HfRhNiSn (F-43m)

The starting structure is a calculated one from the Open Quantum Materials Database.

How was it computed?
PBEsol: plane-wave DFT (our DFT code), gave the structure
HSE06: hybrid DFT (our DFT code), relaxed for itself

Computing times, on virtual CPUs of a shared AMD EPYC server
Method | k-points | One run
PBEsol (our DFT code) | 10×10×10 | 24 s on 1 CPU
r2SCAN (our DFT code) | 10×10×10 | 19 s on 1 CPU
r2SCAN-L (VASP) | 10×10×10 | not given
HSE06 (our DFT code) | 8×8×8 | 35 s on 4 CPUs
HISS (our DFT code) | 8×8×8 | 34 s on 4 CPUs
RPA@r2SCAN (VASP) | n/a | not given
PBEsol+DMFT (w2dynamics) | 16×16×16 | not given
One run is the wall time to compute the 4-atom cell from scratch, at fixed geometry with those k-points, plus any analysis of its bands, orbitals and charges, which differs between methods. The RPA's time for a cell covers about twenty starts of its program, on the primitive cell and several k-meshes, which count as one run. DMFT's k-points and times are for primitive cells, which can have fewer atoms, and one run covers its bands and all the iterations of its loop.

The properties listed below are for a state with no moment on Ni. The plasma energy is the unscreened one, from the bands' slopes on the Fermi surface, which was sampled on a fine grid of its own, and not on the k-mesh. It is not the plasmon's energy, which is shifted by transitions between bands. Among metals that have been measured, Drude fits to optical data mostly come within 10% of such values for simple and noble metals. They are up to about 40% lower for transition metals and their compounds, and lower still for strongly correlated ones. Spin-orbit coupling can matter with Hf: in tests on metals with 5d elements, it lowered the plasma energy by 5% typically and 17% at most. The product ρλ of resistivity and mean free path follows from the Fermi surface alone, which was sampled on a fine grid of its own, and not on the k-mesh. It assumes one mean free path λ for all electrons, and gives neither ρ nor λ by itself. The smaller it is, the less resistivity a thin film's or wire's surfaces add. As a guide to real films it is rough: among metals that have been measured, fits to resistivity against thickness match it for some, and are larger for most, at times tenfold. Spin-orbit coupling can matter with Hf: in tests on W and Pt, it raised ρλ by 10 to 25%. HSE06 tends to make a metal's bands too wide and its moments too large, so a GGA is often nearer to measurement.

Where are the atoms?
data_HfRhNiSn
_symmetry_space_group_name_H-M 'F-43m'
_symmetry_Int_Tables_number 216
_cell_length_a 6.33
_cell_length_b 6.33
_cell_length_c 6.33
_cell_angle_alpha 90
_cell_angle_beta 90
_cell_angle_gamma 90
loop_
_atom_site_label
_atom_site_fract_x
_atom_site_fract_y
_atom_site_fract_z
Ni1 0.25 0.25 0.25
Rh1 0.25 0.25 0.75
Sn1 0 0 0.5
Hf1 0 0 0

What does the calculation predict?
Property | PBEsol | HSE06
Formation energy (eV/atom) | −0.630 | −0.749
Volume per atom (Å³) | 15.85 | 16.04
Drude plasma energy (mean over directions), in eV | 3.66 | n/a
Resistivity times mean free path, ρλ (mean over directions), in 10⁻¹⁶ Ω m² | 13.4 | n/a

It has no band gap in PBEsol. It has none in HSE06 or HISS either. Dynamical mean-field theory (PBEsol+DMFT in w2dynamics; U = 8.5 eV and J = 0.93 eV on Ni d; U = 4.5 eV and J = 0.67 eV on Rh d) describes the paramagnet at 600 K. Such results depend on U and J. The paramagnet is a Fermi liquid. It has a mass enhancement of 1.2 and no large unscreened d moment.

What is known of its stability?
At 0 K, PBEsol finds an imaginary vibration in a supercell of 256 atoms, which may only come from too few k-points, though LDA in the program VASP finds no imaginary vibration at the zone centre. The RPA's numerical error is about 5 meV per atom in a crystal with a clear gap and 15 in one without, or at times three times that, so it doesn't resolve smaller differences. Its formation energies count from magnetic elements whose own energies can be 0.1 to 0.2 eV per atom off. In RPA@r2SCAN (VASP), at the PBEsol geometry and so with some strain energy, this crystal's formation energy from the elements is −0.641 eV/atom.